Magnetic moments of Y3Co8Sn4 (P63mc)

The starting structure is Materials Project mp-22379.

VASP relaxed the atoms and the lattice in PBE, with PBE PAW potentials (Co, Y_sv, Sn_d), a 520 eV cutoff, Gaussian smearing of 0.1 eV and 4×4×4 k-points along the computed cell's own vectors. The spins are collinear and spin–orbit coupling is left out, so no moment has an orbital part. An atom's moment is the part within a sphere round it, so the atoms' moments needn't add up to the cell's. In a test, such moments on V to Ni lay typically 0.2 to 0.4 μB from measured ordered moments.

Computing times, on virtual CPUs of a shared Intel Xeon server
Method | k-points | Work | Runs | Total CPU time
PBE (VASP) | 4×4×4 | 1 cell of 30 atoms, relaxed | 2 | 5 h
A total includes any relaxation, mostly from another method's geometry, and further runs for band edges, spin states, other properties or references, whose cells and meshes can differ.

The PBE formation energy is against the pure elements, each relaxed by the same method, and has no fitted corrections. In a test on known compounds, such values lay typically 0.05 eV per atom from measured enthalpies, and over 0.18 in one case of ten. It doesn't show whether the crystal is stable against other compounds.

The crystal is hexagonal (P63mc). Its 30-atom cell in fractional coordinates:
a, b, c = 8.909, 8.909, 7.443 Å; α, β, γ = 90°, 90°, 120°
Co 0.1949 0.0974 0.9768
Co 0 0 0.7222
Co 0 0 0.2222
Co 0.3333 0.6667 0.79
Co 0.6667 0.3333 0.29
Co 0.0974 0.1949 0.4768
Co 0.8412 0.6823 0.6698
Co 0.1588 0.8412 0.1698
Co 0.6823 0.8412 0.1698
Co 0.3177 0.1588 0.6698
Co 0.8412 0.1588 0.6698
Co 0.1588 0.3177 0.1698
Co 0.9026 0.8051 0.9768
Co 0.0974 0.9026 0.4768
Co 0.8051 0.9026 0.4768
Co 0.9026 0.0974 0.9768
Y 0.4706 0.9412 0.5004
Y 0.5294 0.0588 0.0004
Y 0.4706 0.5294 0.5004
Y 0.0588 0.5294 0.5004
Y 0.9412 0.4706 0.0004
Y 0.5294 0.4706 0.0004
Sn 0.8285 0.6571 0.2967
Sn 0.1715 0.8285 0.7967
Sn 0.6571 0.8285 0.7967
Sn 0.3429 0.1715 0.2967
Sn 0.8285 0.1715 0.2967
Sn 0.1715 0.3429 0.7967
Sn 0.6667 0.3333 0.666
Sn 0.3333 0.6667 0.166

Spin moments in μB, in the same order of atoms:
PBE: 1.26 1.37 1.37 −0.36 −0.36 1.26 1.06 1.06 1.06 1.06 1.06 1.06 1.26 1.26 1.26 1.26 −0.09 −0.09 −0.09 −0.09 −0.09 −0.09 −0.02 −0.02 −0.02 −0.02 −0.02 −0.02 −0.02 −0.02

Property | Method and value
Net spin moment of the 30-atom cell | PBE gives 14.72 μB
Formation energy | PBE gives −0.313 eV/atom
Volume | PBE gives 17.06 Å³ per atom

In PBE the state given has antiparallel spins that don't cancel, and no gap or one of under 0.1 eV. Its spins started with sizes of 2.5 μB on Co. The crystal was relaxed from a start with parallel spins. No other order was tried, so the true one is left open. The relaxation kept the symmetry of the atoms and their starting spins. Any distortions of under 0.02 Å were then averaged out.

The measured saturation moment per atom is 0.1693 μB at 2 K (Ahmed et al., 2025; it includes the orbital moment), while PBE gives 0.49 μB.